Relaxed structures: CoFe6

In CoFe6, every Fe atom was replaced by Al or Au. Each began in the structure of CoFe6, and the atoms and the lattice relaxed within its symmetry.

CoFe6 (R-3m), relaxed in r2SCAN (VASP):
{"group": "R-3m", "cell": {"a": 2.411, "c": 41.396}, "sites": [["Co", "3a", 0, 0, 0], ["Fe", "6c", 0, 0, 0.1429], ["Fe", "6c", 0, 0, 0.2853], ["Fe", "6c", 0, 0, 0.4284]]}

CoAl6 (R-3m), spin-polarized, relaxed in r2SCAN (VASP):
{"group": "R-3m", "cell": {"a": 2.796, "c": 45.833}, "sites": [["Al", "6c", 0, 0, 0.1411], ["Al", "6c", 0, 0, 0.2933], ["Al", "6c", 0, 0, 0.4243], ["Co", "3a", 0, 0, 0]]}
